CdCrV3O10 (C2/m)

The starting structure is that of V4HgO10 (C2/m), with the V on one of its sites replaced by Cr, and Hg replaced by Cd.

Method
VASP relaxed the atoms and the lattice in PBE+U, with PBE PAW potentials (O, V_pv, Cr_pv, Cd), a 520 eV cutoff, Gaussian smearing of 0.05 eV, U = 3.25 eV on V d, U = 3.7 eV on Cr d and 6×2×6 k-points along the computed cell's own vectors. r2SCAN was run once at that geometry, with no U, from the same starting spins. Its potential for Cr has the 3p shell in the core. The spins are collinear and spin–orbit coupling is left out, so no moment has an orbital part. An atom's moment is the part within a sphere round it, so the atoms' moments needn't add up to the cell's. In a test, such moments on V to Ni lay typically 0.2 to 0.4 μB from measured ordered moments. In a test, a search of spin orders like the one below ended with antiparallel spins for three in four known antiferromagnets, and with parallel ones for seven in eight ferromagnets.

Computing times, on virtual CPUs of a shared Intel Xeon server
Method | k-points | Work | Runs | Total CPU time
PBE+U (VASP) | 6×2×6 | 1 cell of 30 atoms, relaxed | 8 | 13 h
r2SCAN (VASP) | 6×2×6 | 1 cell of 30 atoms, fixed geometry | 1 | 5 h
A total includes any relaxation, mostly from another method's geometry, and further runs for band edges, spin states, other properties or references, whose cells and meshes can differ.

The atoms moved far, or the cell changed much in shape, as it relaxed. So its bonds may not be those of the starting structure. The PBE+U formation energy is against the pure elements, each relaxed by the same method but with no U on V or Cr. It includes the fitted corrections of Wang et al. (2021) that the Materials Project uses: −0.687 eV for each O, −1.700 eV for each V and −1.999 eV for each Cr. In a test on known compounds, such values lay typically 0.05 eV per atom from measured enthalpies, and over 0.18 in one case of ten. It doesn't show whether the crystal is stable against other compounds.

Results
Net spin moment of the 30-atom cell: PBE+U gives 6.00 μB, r2SCAN gives 6.00 μB
Formation energy: PBE+U gives −2.213 eV/atom
Volume: PBE+U gives 15.49 Å³ per atom

In PBE+U the state given has parallel spins, and a gap at the computed k-points. Its spins started with sizes of 3 μB on V and 4 μB on Cr. The crystal was first relaxed from a start with parallel spins, and one other pattern of signs was then tried at that geometry. The first state is the one given. The other had antiparallel spins that cancel, and lay 2 meV per atom of Cr above it. So small a difference leaves the true order open. The relaxation kept the symmetry of the atoms and their starting spins. Any distortions of under 0.02 Å were then averaged out.

Structure
The crystal is monoclinic (C2/m). Its 30-atom cell in fractional coordinates:
a, b, c = 3.732, 12.061, 10.645 Å; α, β, γ = 80.3°, 100.1°, 90°
O 0.8131 0.5547 0.6263
O 0.2312 0.676 0.4623
O 0.3288 0.3829 0.6576
O 0.31 0.1502 0.62
O 0.69 0.8498 0.38
O 0.1869 0.4453 0.3737
O 0.442 0.1256 0.884
O 0.12 0.99 0.24
O 0.389 0.8866 0.778
O 0.9207 0.3746 0.8414
O 0.1779 0.2186 0.3558
O 0.8221 0.7814 0.6442
O 0.9575 0.7479 0.9149
O 0.0425 0.2521 0.0851
O 0.611 0.1134 0.222
O 0.7688 0.324 0.5377
O 0.6712 0.6171 0.3424
O 0.0793 0.6254 0.1586
O 0.558 0.8744 0.116
O 0.88 0.01 0.76
V 0.165 0.5861 0.33
V 0.6207 0.9433 0.2413
V 0.3793 0.0567 0.7587
V 0.835 0.4139 0.67
V 0.113 0.1544 0.226
V 0.887 0.8456 0.774
Cr 0.2524 0.3018 0.5048
Cr 0.7476 0.6982 0.4952
Cd 0.4721 0.2949 0.9442
Cd 0.5279 0.7051 0.0558

Spin moments in μB, in the same order of atoms:
PBE+U: −0.03 −0.02 −0.02 −0.04 −0.04 −0.03 −0.01 0.00 0.00 0.00 −0.05 −0.05 0.00 0.00 0.00 −0.02 −0.02 0.00 −0.01 0.00 0.08 0.05 0.05 0.08 0.08 0.08 2.86 2.86 0.00 0.00
r2SCAN: −0.03 0.00 −0.02 −0.04 −0.04 −0.03 −0.01 0.00 0.00 0.00 −0.05 −0.05 0.00 0.00 0.00 0.00 −0.02 0.00 −0.01 0.00 0.10 0.07 0.07 0.10 0.12 0.12 2.75 2.75 0.00 0.00